Computed properties of Y4OTe5 (C2/m)

This crystal was modelled from Sc4STe5 (C2/m) by replacing Sc by Y, then replacing S by O.

Structure relaxed by PBEsol in our DFT code. Also run on that structure: the hybrid HSE06 (VASP). Relaxed separately: the machine-learned potential MACE-MPA-0 and r2SCAN (our DFT code).

Computing times, on virtual CPUs of a shared AMD EPYC server
Method | k-points | One run
PBEsol (our DFT code) | 8×4×8 | 3.1 min on 1 CPU
r2SCAN-L (VASP) | 8×4×8 | not given
r2SCAN (our DFT code) | 8×4×8 | 76 s on 2 CPUs
HISS (our DFT code) | 8×4×8 | 2.5 min on 16 CPUs
HSE06 (VASP) | 5×3×5 | not given
MACE-MPA-0 | n/a | under 1 s on 1 CPU
One run is the wall time to compute the 10-atom cell from scratch, at fixed geometry with those k-points, plus any analysis of its bands, orbitals and charges, which differs between methods.

The cell's proportions changed by 38% as it relaxed. A machine-learned potential finds that this structure, once disturbed, distorts and gains at least 205 meV per atom. Spin-orbit coupling is left out of the properties listed below, though the crystal holds Te.

Property | PBEsol | HSE06 | MACE-MPA-0 | r2SCAN
Band gap (eV) | 0.00 | 0.34 | n/a | 0.50
Formation energy (eV/atom) | −1.455 | n/a | −1.564 | −1.747
Volume per atom (Å³) | 35.24 | n/a | 37.93 | 38.60
Harmonic-mean hole mass (m_e) | n/a | n/a | n/a | 0.35
Highest TO phonon at Γ (cm⁻¹) | 651 | n/a | 643 | 703

It has no band gap in PBEsol. The hybrid HISS in our DFT code disagrees on the band gap, giving 1.12 eV.

At 0 K, PBEsol finds it unstable against strain.

The crystal is monoclinic (C2/m). Its primitive cell in extended XYZ format, in Å:
10
Lattice="0 4.2812 0 -2.2233 0 10.1074 8.28 -2.1406 -0.6218" pbc="T T T"
O -1.112 0 5.054
Y 0.891 0 5.498
Y 5.165 2.141 3.988
Y 7.734 0 1.391
Y -1.677 2.141 8.095
Te 0 0 0
Te 4.163 0 5.985
Te 1.894 2.141 3.501
Te 4.911 0 1.807
Te 1.145 2.141 7.678